Relaxed structures: Ti3SiO

In Ti3SiO, every Ti atom was replaced by V, Fe or Hf. Each began in the structure of Ti3SiO, and the atoms and the lattice relaxed within its symmetry.

Ti3SiO (Cmcm), relaxed in PBEsol:
{"group": "Cmcm", "cell": {"a": 3.128, "b": 10.233, "c": 7.93}, "sites": [["O", "4a", 0, 0, 0], ["Si", "4c", 0, 0.2565, 0.25], ["Ti", "4c", 0, 0.0492, 0.75], ["Ti", "8f", 0, 0.3637, 0.5497]]}

Ti3SiO (Cmcm), relaxed in HSE06:
{"group": "Cmcm", "cell": {"a": 3.12, "b": 10.389, "c": 7.894}, "sites": [["O", "4a", 0, 0, 0], ["Si", "4c", 0, 0.2604, 0.25], ["Ti", "4c", 0, 0.0495, 0.75], ["Ti", "8f", 0, 0.3607, 0.5518]]}

Ti3SiO (Cmcm), relaxed in HISS:
{"group": "Cmcm", "cell": {"a": 3.13, "b": 10.328, "c": 7.847}, "sites": [["O", "4a", 0, 0, 0], ["Si", "4c", 0, 0.2622, 0.25], ["Ti", "4c", 0, 0.0503, 0.75], ["Ti", "8f", 0, 0.36, 0.5529]]}

V3SiO (Cmcm), relaxed in PBEsol:
{"group": "Cmcm", "cell": {"a": 2.589, "b": 11.346, "c": 7.579}, "sites": [["O", "4a", 0, 0, 0], ["Si", "4c", 0, 0.2686, 0.25], ["V", "4c", 0, 0.0354, 0.75], ["V", "8f", 0, 0.3625, 0.5478]]}

V3SiO (Cmcm), relaxed in HSE06:
{"group": "Cmcm", "cell": {"a": 2.568, "b": 11.475, "c": 7.535}, "sites": [["O", "4a", 0, 0, 0], ["Si", "4c", 0, 0.2706, 0.25], ["V", "4c", 0, 0.0361, 0.75], ["V", "8f", 0, 0.3619, 0.5488]]}

V3SiO (Cmcm), relaxed in HISS:
{"group": "Cmcm", "cell": {"a": 2.556, "b": 11.498, "c": 7.488}, "sites": [["O", "4a", 0, 0, 0], ["Si", "4c", 0, 0.273, 0.25], ["V", "4c", 0, 0.036, 0.75], ["V", "8f", 0, 0.3613, 0.5502]]}

Fe3SiO (Cmcm), spin-polarized, relaxed in PBEsol:
{"group": "Cmcm", "cell": {"a": 2.625, "b": 10.699, "c": 7.245}, "sites": [["Fe", "4c", 0, 0.0341, 0.75], ["Fe", "8f", 0, 0.3551, 0.552], ["O", "4a", 0, 0, 0], ["Si", "4c", 0, 0.2704, 0.25]]}

Fe3SiO (Cmcm), spin-polarized, relaxed in HSE06:
{"group": "Cmcm", "cell": {"a": 2.691, "b": 11.267, "c": 7.799}, "sites": [["Fe", "4c", 0, 0.0341, 0.75], ["Fe", "8f", 0, 0.3552, 0.5541], ["O", "4a", 0, 0, 0], ["Si", "4c", 0, 0.2693, 0.25]]}

Fe3SiO (Cmcm), spin-polarized, relaxed in HISS:
{"group": "Cmcm", "cell": {"a": 2.723, "b": 11.337, "c": 7.777}, "sites": [["Fe", "4c", 0, 0.0344, 0.75], ["Fe", "8f", 0, 0.3553, 0.5534], ["O", "4a", 0, 0, 0], ["Si", "4c", 0, 0.2678, 0.25]]}

Hf3SiO (Cmcm), relaxed in r2SCAN:
{"group": "Cmcm", "cell": {"a": 3.434, "b": 11.0, "c": 8.369}, "sites": [["Hf", "4c", 0, 0.0577, 0.75], ["Hf", "8f", 0, 0.3587, 0.556], ["O", "4a", 0, 0, 0], ["Si", "4c", 0, 0.2581, 0.25]]}

Hf3SiO (Cmcm), relaxed in PBEsol:
{"group": "Cmcm", "cell": {"a": 3.418, "b": 10.87, "c": 8.353}, "sites": [["Hf", "4c", 0, 0.0565, 0.75], ["Hf", "8f", 0, 0.3601, 0.5552], ["O", "4a", 0, 0, 0], ["Si", "4c", 0, 0.2569, 0.25]]}

Hf3SiO (Cmcm), relaxed in HSE06:
{"group": "Cmcm", "cell": {"a": 3.432, "b": 11.059, "c": 8.368}, "sites": [["Hf", "4c", 0, 0.0575, 0.75], ["Hf", "8f", 0, 0.3583, 0.5564], ["O", "4a", 0, 0, 0], ["Si", "4c", 0, 0.2591, 0.25]]}

Hf3SiO (Cmcm), relaxed in HISS:
{"group": "Cmcm", "cell": {"a": 3.421, "b": 11.055, "c": 8.34}, "sites": [["Hf", "4c", 0, 0.0579, 0.75], ["Hf", "8f", 0, 0.3579, 0.5567], ["O", "4a", 0, 0, 0], ["Si", "4c", 0, 0.2595, 0.25]]}

Hf3SiO (Cmcm), held on the lattice of Ti3SiO, relaxed in r2SCAN:
{"group": "Cmcm", "cell": {"a": 3.145, "b": 10.366, "c": 7.95}, "sites": [["Hf", "4c", 0, 0.0548, 0.75], ["Hf", "8f", 0, 0.3596, 0.5547], ["O", "4a", 0, 0, 0], ["Si", "4c", 0, 0.2572, 0.25]]}

Hf3SiO (Cmcm), held on the lattice of Ti3SiO, relaxed in PBEsol:
{"group": "Cmcm", "cell": {"a": 3.128, "b": 10.234, "c": 7.93}, "sites": [["Hf", "4c", 0, 0.0537, 0.75], ["Hf", "8f", 0, 0.3603, 0.554], ["O", "4a", 0, 0, 0], ["Si", "4c", 0, 0.2564, 0.25]]}

Hf3SiO (Cmcm), held on the lattice of Ti3SiO, relaxed in HSE06:
{"group": "Cmcm", "cell": {"a": 3.121, "b": 10.389, "c": 7.892}, "sites": [["Hf", "4c", 0, 0.0547, 0.75], ["Hf", "8f", 0, 0.3596, 0.5549], ["O", "4a", 0, 0, 0], ["Si", "4c", 0, 0.2579, 0.25]]}

Hf3SiO (Cmcm), held on the lattice of Ti3SiO, relaxed in HISS:
{"group": "Cmcm", "cell": {"a": 3.131, "b": 10.328, "c": 7.847}, "sites": [["Hf", "4c", 0, 0.056, 0.75], ["Hf", "8f", 0, 0.3597, 0.5551], ["O", "4a", 0, 0, 0], ["Si", "4c", 0, 0.2573, 0.25]]}
